Relaxed structures: Co2RuNiCu3

In Co2RuNiCu3, a fraction x of the Ni atoms was replaced by Pd. Every composition used one cell of 14 atoms with 2 of these sites, and the atoms and the lattice relaxed.

Co2RuNiCu3 (Fmm2), spin-polarized, relaxed in r2SCAN:
{"group": "Fmm2", "cell": {"a": 3.612, "b": 3.614, "c": 24.832}, "sites": [["Co", "4a", 0, 0, 0.1453], ["Co", "4a", 0, 0, 0.4306], ["Cu", "4a", 0, 0, 0.0026], ["Cu", "4a", 0, 0, 0.2805], ["Cu", "4a", 0, 0, 0.5736], ["Ni", "4a", 0, 0, 0.7096], ["Ru", "4a", 0, 0, 0.8593]]}

Co2RuNiCu3 (Fmm2), spin-polarized, relaxed in PBEsol:
{"group": "Fmm2", "cell": {"a": 3.588, "b": 3.59, "c": 24.441}, "sites": [["Co", "4a", 0, 0, 0.1447], ["Co", "4a", 0, 0, 0.4296], ["Cu", "4a", 0, 0, 0.0015], ["Cu", "4a", 0, 0, 0.2814], ["Cu", "4a", 0, 0, 0.5731], ["Ni", "4a", 0, 0, 0.7098], ["Ru", "4a", 0, 0, 0.8615]]}

Co4Ru2NiPdCu6 (Amm2), spin-polarized, relaxed in PBEsol:
{"group": "Amm2", "cell": {"a": 3.614, "b": 3.616, "c": 24.782}, "sites": [["Co", "2a", 0, 0, 0.1405], ["Co", "2a", 0, 0, 0.4305], ["Co", "2b", 0.5, 0, 0.6405], ["Co", "2b", 0.5, 0, 0.9305], ["Cu", "2a", 0, 0, 0.0007], ["Cu", "2a", 0, 0, 0.2855], ["Cu", "2a", 0, 0, 0.5706], ["Cu", "2b", 0.5, 0, 0.0707], ["Cu", "2b", 0.5, 0, 0.5007], ["Cu", "2b", 0.5, 0, 0.7855], ["Ni", "2b", 0.5, 0, 0.2083], ["Pd", "2a", 0, 0, 0.7114], ["Ru", "2a", 0, 0, 0.8637], ["Ru", "2b", 0.5, 0, 0.3641]]}

Co2RuPdCu3 (Fmm2), spin-polarized, relaxed in r2SCAN:
{"group": "Fmm2", "cell": {"a": 3.71, "b": 3.714, "c": 24.905}, "sites": [["Co", "4a", 0, 0, 0.5683], ["Co", "4a", 0, 0, 0.8627], ["Cu", "4a", 0, 0, 0.4319], ["Cu", "4a", 0, 0, 0.7119], ["Cu", "4a", 0, 0, 0.9994], ["Pd", "4a", 0, 0, 0.2885], ["Ru", "4a", 0, 0, 0.1358]]}

Co2RuPdCu3 (Fmm2), spin-polarized, relaxed in PBEsol:
{"group": "Fmm2", "cell": {"a": 3.672, "b": 3.673, "c": 24.664}, "sites": [["Co", "4a", 0, 0, 0.5689], ["Co", "4a", 0, 0, 0.8627], ["Cu", "4a", 0, 0, 0.4313], ["Cu", "4a", 0, 0, 0.7119], ["Cu", "4a", 0, 0, 0.9997], ["Pd", "4a", 0, 0, 0.2894], ["Ru", "4a", 0, 0, 0.1344]]}
